Computed properties of Tl5InS4 (C2/m)

The starting structure is a calculated one from the Alexandria database (agm003656873).

How was it computed?
Structure relaxed by r2SCAN+rVV10 in the program VASP. Also run on that structure: the hybrid HSE06 (VASP). Relaxed separately: rev-vdW-DF2 (VASP).

Computing times, on virtual CPUs of a shared Intel Xeon server
Method | k-points | One run
r2SCAN+rVV10 (VASP) | 7×4×7 | 3.6 min on 12 CPUs
rev-vdW-DF2 (VASP) | 7×4×7 | 3.1 min on 4 CPUs
r2SCAN+rVV10 (VASP, second run) | 7×4×7 | 9.9 min on 4 CPUs
HLE17 (VASP) | 7×4×7 | 11 min on 2 CPUs
HSE06 (VASP) | 4×2×4 | 7.8 min on 16 CPUs
HSEsol (VASP) | 4×2×4 | 10 min on 16 CPUs
One run is the wall time to compute the 10-atom cell from scratch, at fixed geometry with those k-points, plus any analysis of its bands, orbitals and charges, which differs between methods.

Spin-orbit coupling is left out of the properties listed below, though the crystal holds Tl. The formation energy's elemental references include the S8 molecule.

Where are the atoms?
The crystal is monoclinic (C2/m). Its primitive cell in extended XYZ format, in Å:
10
Lattice="0 3.9551 0 -2.4593 0 7.8536 8.8648 -1.9776 -0.1338" pbc="T T T"
S 1.416 0 4.176
S 4.989 1.978 3.544
S 7.789 0 2.011
S -1.384 1.978 5.709
In -1.23 0 3.927
Tl 0 0 0
Tl 5.023 0 1.393
Tl 1.382 1.978 6.327
Tl 4.37 0 5.481
Tl 2.036 1.978 2.239

What does the calculation predict?
Property | Method and value
Band gap (eV) | r2SCAN+rVV10 gives 0.67, HSE06 gives 0.91, rev-vdW-DF2 gives 0.51
Formation energy (eV/atom) | r2SCAN+rVV10 gives −0.547, rev-vdW-DF2 gives −0.470
Volume per atom (Å³) | r2SCAN+rVV10 gives 27.41, rev-vdW-DF2 gives 27.99
Harmonic-mean electron mass (m_e) | r2SCAN+rVV10 gives 0.384
Harmonic-mean hole mass (m_e) | r2SCAN+rVV10 gives 0.59, rev-vdW-DF2 gives 0.60

In r2SCAN+rVV10 the gap is indirect; the valence edge is mainly S p and Tl s; the conduction edge is mainly Tl p. HLE17 in the program VASP disagrees on the band gap, giving 1.21 eV.